Relaxed structures: InGaSe2

A second layer was laid on a sheet of InGaSe2, in different stackings. The atoms and the in-plane lattice relaxed, and the threefold axis kept the layers from sliding.

A sheet of InGaSe2, two layers, parallel, Se over Se, relaxed in PBE+D3(BJ) (GPAW):
8
Lattice="3.8854 0 0 -1.9427 3.3649 0 0 0 26.9574" pbc="T T F"
Se 1.943 1.122 6.486
Ga 0 0 7.633
In 0 0 10.25
Se 1.943 1.122 11.616
Se 1.943 1.122 15.343
Ga 0 0 16.489
In 0 0 19.106
Se 1.943 1.122 20.471
